Computed properties of W2PtRu (Amm2)

This crystal was built from W2PtAg (Amm2; itself made from MoPt by substitution) by replacing Ag by Ru.

The geometry is from r2SCAN (500 eV cutoff) under symmetry constraints. Values from PBEsol follow a separate relaxation.

Computing times, on virtual CPUs of a shared Intel Xeon server
Method | k-points | One run
r2SCAN | 8×8×8 | 3.9 min on 1 CPU
PBEsol | 8×8×8 | 2.6 min on 1 CPU
r2SCAN+SOC | 8×8×8 | 2.4 min on 4 CPUs
HSE06 | 7×7×7 | 73 s on 8 CPUs
One run is the wall time to compute the 8-atom cell from scratch, at fixed geometry with those k-points, plus any analysis of its bands, orbitals and charges, which differs between methods.

The resistivity is only the part that phonons cause in a perfect, ordered crystal, by the Boltzmann equation with harmonic phonons and no thermal expansion. In tests, half of 74 compounds measured 1.1 to 2 times r2SCAN's value, or 1.2 to 2.1 times PBEsol's, in part from their defects. A quarter measured more, carbides often several times as much, and a few about a third less than was computed. Spin-orbit coupling is left out, and can matter with Pt or W: in tests with Ta, W, Re, Ir and Pt, leaving it out put the resistivity 4 to 36% low. With a mean free path under about 3 nm a real metal's resistivity begins to saturate. That is left out, and may be why PBEsol puts titanium's and vanadium's about 25% high. Vanadium's is 60% high in r2SCAN, which makes its coupling too strong. The mean over directions is the inverse of the mean conductivity, and is near a polycrystal's value.

{"space_group": "Amm2 (No. 38)", "abc_angstrom": [4.518, 5.47, 9.719], "angles": [90, 90, 90], "sites": [["Ru", "2a", 0, 0, 0.8347], ["Ru", "2b", 0.5, 0, 0.1705], ["W", "2a", 0, 0, 0.3276], ["W", "2b", 0.5, 0, 0.6734], ["W", "4d", 0, 0.2544, 0.0794], ["Pt", "4e", 0.5, 0.2472, 0.4176]]}

Property | Method and value
Formation energy (eV/atom) | r2SCAN gives −0.015, PBEsol gives −0.054
Volume per atom (Å³) | r2SCAN gives 15.01, PBEsol gives 14.82
Resistivity from phonons at 300 K (mean over directions), in μΩ cm | r2SCAN gives 58.8, PBEsol gives 44.3
Bulk modulus (GPa) | PBEsol gives 324

It has no band gap in r2SCAN, and the states at the Fermi level are mainly W d and Ru d. It has none in HSE06 either. The machine-learned potential SevenNet-0 has no result, as its cell changes shape by over a third as it relaxes.

At 0 K, r2SCAN finds no imaginary vibration in a supercell of 96 atoms.